Relaxed structures: InGaAl4As6

In InGaAl4As6, one Al atom in 16 (site 2 of 4) was replaced by B or Zn. All runs used one cell of 48 atoms, in which the atoms and the lattice relaxed.

InGaAl4As6 (Pm), relaxed in r2SCAN:
{"group": "Pm", "cell": {"a": 7.043, "b": 4.06, "c": 9.95, "beta": 90.0}, "sites": [["Al", "1a", 0.3359, 0, 0.6667], ["Al", "1a", 0.6644, 0, 0.3323], ["Al", "1b", 0.1701, 0.5, 0.3394], ["Al", "1b", 0.8301, 0.5, 0.6602], ["As", "1a", 0.0012, 0, 0.2648], ["As", "1a", 0.3475, 0, 0.9133], ["As", "1a", 0.6642, 0, 0.5792], ["As", "1b", 0.168, 0.5, 0.5879], ["As", "1b", 0.4998, 0.5, 0.2489], ["As", "1b", 0.8182, 0.5, 0.9059], ["Ga", "1b", 0.5, 0.5, 0], ["In", "1a", 0.0006, 0, 0.0015]]}

InGaAl4As6 (Pm), relaxed in PBEsol:
{"group": "Pm", "cell": {"a": 7.033, "b": 4.056, "c": 9.934, "beta": 90.05}, "sites": [["Al", "1a", 0.3359, 0, 0.6669], ["Al", "1a", 0.6644, 0, 0.332], ["Al", "1b", 0.1703, 0.5, 0.3393], ["Al", "1b", 0.8301, 0.5, 0.6601], ["As", "1a", 0.0013, 0, 0.2645], ["As", "1a", 0.3475, 0, 0.9137], ["As", "1a", 0.6641, 0, 0.5792], ["As", "1b", 0.1681, 0.5, 0.588], ["As", "1b", 0.4998, 0.5, 0.2487], ["As", "1b", 0.8182, 0.5, 0.9062], ["Ga", "1b", 0.4998, 0.5, 0.0001], ["In", "1a", 0.0006, 0, 0.0015]]}

B substituting for Al (site 2 of 4) in InGaAl4As6 (Pm), 1 in 16, relaxed in r2SCAN:
48
Lattice="-6.9982 8.0669 -0.0041 -6.9982 -8.0669 -0.0041 7.004 0 9.8925" pbc="T T T"
In -6.999 -4.001 0.011
Ga -10.509 -2.017 -0.004
Ga -10.509 2.017 -0.004
In -6.999 4.001 0.011
As -4.54 -3.987 0.808
As -4.54 3.987 0.808
As -1.258 -2.017 0.928
As -11.572 0 0.867
As -4.561 0 0.853
As -1.258 2.017 0.928
As -8.297 -1.987 0.98
As -8.297 1.987 0.98
Al -4.634 -4.013 3.262
Al -11.616 0 3.338
Al -4.649 0 3.298
Al -4.634 4.013 3.262
Al -8.206 -1.986 3.429
Al -1.181 -2.012 3.359
Al -8.206 1.986 3.429
Al -1.181 2.012 3.359
As -5.809 -6.037 4.052
As -5.825 -2.017 4.079
As -5.825 2.017 4.079
As -5.809 6.037 4.052
As -2.347 -4.024 4.161
As -2.349 0 4.163
As -2.347 4.024 4.161
As -9.354 0 4.424
Al -5.893 -2.004 6.539
Al 1.262 -1.972 6.516
Al -5.893 2.004 6.539
Al 1.262 1.972 6.516
Al -2.337 -4.072 6.601
Al -2.367 0 6.606
B 4.663 0 6.591
Al -2.337 4.072 6.601
As -7.249 0 7.196
As -3.351 -6.269 7.32
As 0.033 -3.979 7.287
As 0.004 0 7.264
As 0.033 3.979 7.287
As -3.351 6.269 7.32
As -3.549 -2.031 7.425
As -3.549 2.031 7.425
Ga 3.548 -1.961 9.815
In -7.002 0 9.821
Ga 3.548 1.961 9.815
In 0.009 0 9.875

B substituting for Al (site 2 of 4) in InGaAl4As6 (Pm), 1 in 16, relaxed in PBEsol:
48
Lattice="-6.9857 8.0562 -0.0072 -6.9857 -8.0562 -0.0072 6.9959 0 9.8766" pbc="T T T"
In -6.988 -3.993 0.013
In -6.988 3.993 0.013
As -4.528 -3.977 0.795
As -4.554 0 0.847
As -4.528 3.977 0.795
As -1.257 -2.014 0.923
As -11.55 0 0.858
As -1.257 2.014 0.923
As -8.284 -1.981 0.976
As -8.284 1.981 0.976
Al -4.621 -4.006 3.247
Al -4.621 4.006 3.247
Al -11.587 0 3.328
Al -4.641 0 3.29
Al -8.192 -1.978 3.425
Al -1.176 -2.009 3.353
Al -8.192 1.978 3.425
Al -1.176 2.009 3.353
As -5.793 -6.027 4.037
As -5.793 6.027 4.037
As -5.812 -2.016 4.069
As -5.812 2.016 4.069
As -2.34 -4.019 4.153
As -2.343 0 4.155
As -2.34 4.019 4.153
As -9.335 0 4.433
Al -5.887 -1.999 6.528
Al 1.272 -1.968 6.502
Al -5.887 1.999 6.528
Al 1.272 1.968 6.502
Al -2.332 -4.069 6.591
Al -2.363 0 6.595
B 4.658 0 6.587
Al -2.332 4.069 6.591
As -7.248 0 7.179
As 0.008 0 7.249
As -3.332 -6.274 7.299
As 0.037 -3.968 7.28
As 0.037 3.968 7.28
As -3.332 6.274 7.299
As -3.546 -2.03 7.409
As -3.546 2.03 7.409
Ga 3.546 -1.954 9.788
In -6.983 0 9.799
Ga 3.546 1.954 9.788
Ga -3.497 -2.014 9.864
In 0.013 0 9.853
Ga -3.497 2.014 9.864

Zn substituting for Al (site 2 of 4) in InGaAl4As6 (Pm), 1 in 16, relaxed in r2SCAN:
48
Lattice="-7.0463 8.0962 0.0062 -7.0463 -8.0962 0.0062 7.0376 0 9.9514" pbc="T T T"
As -4.601 -4.056 0.882
As -8.324 -2.033 0.942
As -1.294 -2.013 0.939
As -11.652 0 0.881
As -4.591 0 0.869
As -8.324 2.033 0.942
As -1.294 2.013 0.939
As -4.601 4.056 0.882
Al -4.682 -4.052 3.34
Al -11.703 0 3.345
Al -4.684 0 3.329
Al -4.682 4.052 3.34
Al -8.255 -2.002 3.401
Al -1.196 -2.027 3.394
Al -8.255 2.002 3.401
Al -1.196 2.027 3.394
As -5.865 -6.077 4.121
As -5.867 -2.024 4.112
As -5.867 2.024 4.112
As -5.865 6.077 4.121
As -2.367 -4.053 4.198
As -9.413 0 4.203
As -2.369 0 4.196
As -2.367 4.053 4.198
Al -5.85 -1.998 6.594
Al 1.207 -2.039 6.596
Zn 4.656 0 6.65
Al -5.85 1.998 6.594
Al 1.207 2.039 6.596
Al -2.388 -4.069 6.664
Al -2.364 0 6.657
Al -2.388 4.069 6.664
As -0.008 -4.064 7.311
As -7.061 0 7.302
As 0.008 0 7.318
As -0.008 4.064 7.311
As -3.522 -2.024 7.48
As 3.509 -2.019 7.472
As -3.522 2.024 7.48
As 3.509 2.019 7.472
In 0.005 -4.064 9.92
Ga -3.528 -2.019 9.95
Ga 3.505 -2.036 9.916
In -7.041 0 9.892
In 0.008 0 9.929
Ga -3.528 2.019 9.95
Ga 3.505 2.036 9.916
In 0.005 4.064 9.92

Zn substituting for Al (site 2 of 4) in InGaAl4As6 (Pm), 1 in 16, relaxed in PBEsol:
48
Lattice="-7.0347 8.0863 0.0037 -7.0347 -8.0863 0.0037 7.0295 0 9.9347" pbc="T T T"
As -4.593 -4.051 0.875
As -8.308 -2.031 0.935
As -1.292 -2.008 0.933
As -11.633 0 0.873
As -4.581 0 0.862
As -8.308 2.031 0.935
As -1.292 2.008 0.933
As -4.593 4.051 0.875
Al -4.673 -4.047 3.331
Al -11.681 0 3.334
Al -4.676 0 3.319
Al -4.673 4.047 3.331
Al -8.241 -1.999 3.392
Al -1.192 -2.025 3.387
Al -8.241 1.999 3.392
Al -1.192 2.025 3.387
As -5.853 -6.071 4.11
As -5.856 -2.022 4.102
As -5.856 2.022 4.102
As -5.853 6.071 4.11
As -2.361 -4.048 4.189
As -9.396 0 4.206
As -2.364 0 4.187
As -2.361 4.048 4.189
Al -5.837 -1.994 6.581
Al 1.21 -2.038 6.585
Al -2.358 0 6.646
Zn 4.649 0 6.641
Al -5.837 1.994 6.581
Al 1.21 2.038 6.585
Al -2.384 -4.065 6.653
Al -2.384 4.065 6.653
As -0.006 -4.06 7.299
As -7.06 0 7.283
As 0.012 0 7.305
As -0.006 4.06 7.299
As -3.515 -2.022 7.467
As 3.512 -2.005 7.455
As -3.515 2.022 7.467
As 3.512 2.005 7.455
In 0.009 -4.06 9.902
Ga -3.52 -2.017 9.929
Ga 3.501 -2.034 9.895
In -7.024 0 9.87
In 0.012 0 9.911
Ga -3.52 2.017 9.929
Ga 3.501 2.034 9.895
In 0.009 4.06 9.902
